Trigonal Rb2LiAlH6 from first principles

The starting structure is a calculated one, made by putting other elements into a structure from the Materials Project or the Crystallography Open Database and relaxing it with the learned potential PET-OMat.

The geometry is from r2SCAN (our DFT code, 500 eV cutoff) under symmetry constraints. Single-point runs followed with the hybrid HSE06 (Quantum ESPRESSO) and mBJ+SOC (VASP). Values from PBEsol (our DFT code) follow a separate relaxation.

Computing times, on virtual CPUs of a shared AMD EPYC server
Method | k-points | One run
r2SCAN (our DFT code) | 5×5×6 | 23 s on 1 CPU
PBEsol (our DFT code) | 5×5×6 | 14 s on 1 CPU
mBJ+SOC (VASP) | 5×5×6 | not given
TASK (VASP) | 5×5×6 | not given
PBE0 (VASP) | 3×3×3 | not given
HSE06 (Quantum ESPRESSO) | 3×3×3 | not given
One run is the wall time to compute the 10-atom cell from scratch, at fixed geometry with those k-points, plus any analysis of its bands, orbitals and charges, which differs between methods.

Trigonal, P-3m1 (No. 164), with a = 5.873 Å, c = 4.870 Å
H 6i (0.2755, 0.1377, 0.281)
Li 1a (0, 0, 0)
Al 1b (0, 0, 1/2)
Rb 2d (1/3, 2/3, 0.252)

Band gap (eV): r2SCAN gives 3.07, HSE06 gives 3.57, PBEsol gives 2.37, mBJ+SOC gives 5.04
Formation energy (eV/atom): r2SCAN gives −0.363, PBEsol gives −0.305
Volume per atom (Å³): r2SCAN gives 14.55, PBEsol gives 14.09
Mean static permittivity: r2SCAN gives 7.3, PBEsol gives 7.8
Bulk modulus (GPa): PBEsol gives 20
Harmonic-mean electron mass (m_e): r2SCAN gives 0.451, PBEsol gives 0.441
Harmonic-mean hole mass (m_e): r2SCAN gives 1.04, PBEsol gives 0.90
Long-wavelength refractive index: r2SCAN gives 1.71, PBEsol gives 1.81
Shear modulus (GPa): PBEsol gives 13
Debye temperature from elasticity (K): PBEsol gives 318

In r2SCAN the gap is indirect; the valence edge is mainly H s; the conduction edge is mainly Rb s and Al s. Local-orbital PBEsol+D3(BJ) in the program PySCF disagrees on the harmonic-mean hole mass, giving 0.48 m_e. TASK in the program VASP disagrees on the harmonic-mean hole mass, giving 1.31 m_e. The cohesive energies that follow leave out zero-point motion and spin-orbit coupling. Auxiliary-field quantum Monte Carlo (AFQMC, in our DFT code with VASP) gives a cohesive energy of 2.45 ± 0.05 eV/atom at the r2SCAN geometry, while PBEsol gives 2.41, r2SCAN gives 2.43, Hartree-Fock gives 1.76 and the RPA on Hartree-Fock's orbitals gives 2.30.

At 0 K, r2SCAN finds no imaginary vibration at the zone centre.